Relaxed structures: ZnTe

The crystal structure of ZnTe was changed from zinc blende to wurtzite, P3121 or rocksalt. The composition was held, and the atoms and the lattice relaxed within each structure's symmetry.

ZnTe (P63mc), relaxed in SOGGA (VASP):
{"group": "P6_3mc", "cell": {"a": 4.263, "c": 7.014}, "sites": [["Te", "2b", "1/3", "2/3", 0.3793], ["Zn", "2b", "1/3", "2/3", 0.0057]]}

ZnTe (P6422), relaxed in SOGGA (VASP):
{"group": "P6_422", "cell": {"a": 4.244, "c": 9.517}, "sites": [["Te", "3d", 0, 0.5, "5/6"], ["Zn", "3c", 0, 0.5, "1/3"]]}

ZnTe (P6422), relaxed in LDA (GPAW):
{"group": "P6_422", "cell": {"a": 4.205, "c": 9.416}, "sites": [["Te", "3d", 0, 0.5, "5/6"], ["Zn", "3c", 0, 0.5, "1/3"]]}

ZnTe (Fm-3m), unstable to distortion according to a learned potential, relaxed in SOGGA (VASP):
{"group": "Fm-3m", "cell": {"a": 5.623}, "sites": [["Te", "4b", 0, 0, 0.5], ["Zn", "4a", 0, 0, 0]]}

ZnTe (Fm-3m), unstable to distortion according to a learned potential, relaxed in LDA (GPAW):
{"group": "Fm-3m", "cell": {"a": 5.579}, "sites": [["Te", "4b", 0, 0, 0.5], ["Zn", "4a", 0, 0, 0]]}
